Computed properties of RbTlInNbTe4 (I222)

RbTlInNbTe4 was built from CsTl2NbTe4 (I-42m) by replacing 50% of the Tl by In in an ordered pattern, then replacing Cs by Rb.

r2SCAN: meta-GGA DFT (our DFT code), gave the structure
HSE06: hybrid DFT (VASP), at the r2SCAN geometry
PBEsol: plane-wave DFT (our DFT code), relaxed for itself
PET-OMat-S: machine-learned potential, relaxed for itself

Computing times, on virtual CPUs of a shared AMD EPYC server
Method | k-points | One run
r2SCAN (our DFT code) | 5×5×5 | 87 s on 1 CPU
PBEsol (our DFT code) | 5×5×5 | 52 s on 1 CPU
LAK (VASP) | 5×5×5 | not given
TASK (VASP) | 5×5×5 | not given
PBE0 (VASP) | 3×3×3 | not given
HSE06 (VASP) | 3×3×3 | not given
PET-OMat-S | n/a | 1 s on 1 CPU
One run is the wall time to compute the 8-atom cell from scratch, at fixed geometry with those k-points, plus any analysis of its bands, orbitals and charges, which differs between methods.

Spin-orbit coupling is left out of the properties listed below, though the crystal holds Te and Tl.

data_RbTlInNbTe4
_symmetry_space_group_name_H-M 'I222'
_symmetry_Int_Tables_number 23
_cell_length_a 8.203
_cell_length_b 8.368
_cell_length_c 8.899
_cell_angle_alpha 90
_cell_angle_beta 90
_cell_angle_gamma 90
loop_
_atom_site_label
_atom_site_fract_x
_atom_site_fract_y
_atom_site_fract_z
Nb1 0 0 0.5
Te1 0.1995 0.1791 0.3427
Rb1 0 0 0
In1 0 0.5 0
Tl1 0.5 0 0

Property | Method and value
Band gap (eV) | r2SCAN gives 1.22, HSE06 gives 1.60, PBEsol gives 0.86
Formation energy (eV/atom) | r2SCAN gives −0.587, PBEsol gives −0.388, PET-OMat-S gives −0.471
Volume per atom (Å³) | r2SCAN gives 38.18, PBEsol gives 35.59, PET-OMat-S gives 39.35
Bulk modulus (GPa) | PBEsol gives 17, PET-OMat-S gives 13
Harmonic-mean electron mass (m_e) | r2SCAN gives 0.895, PBEsol gives 0.760
Harmonic-mean hole mass (m_e) | PBEsol gives 0.42
Long-wavelength refractive index | r2SCAN gives 2.90

In r2SCAN the gap is indirect; the valence edge is mainly Te p and In s. PBE0 typically makes a semiconductor's gap 0.5 eV too wide. The hybrid PBE0 in the program VASP disagrees on the band gap, giving 2.27 eV.

At 0 K, r2SCAN finds a vibration that is very soft or unstable.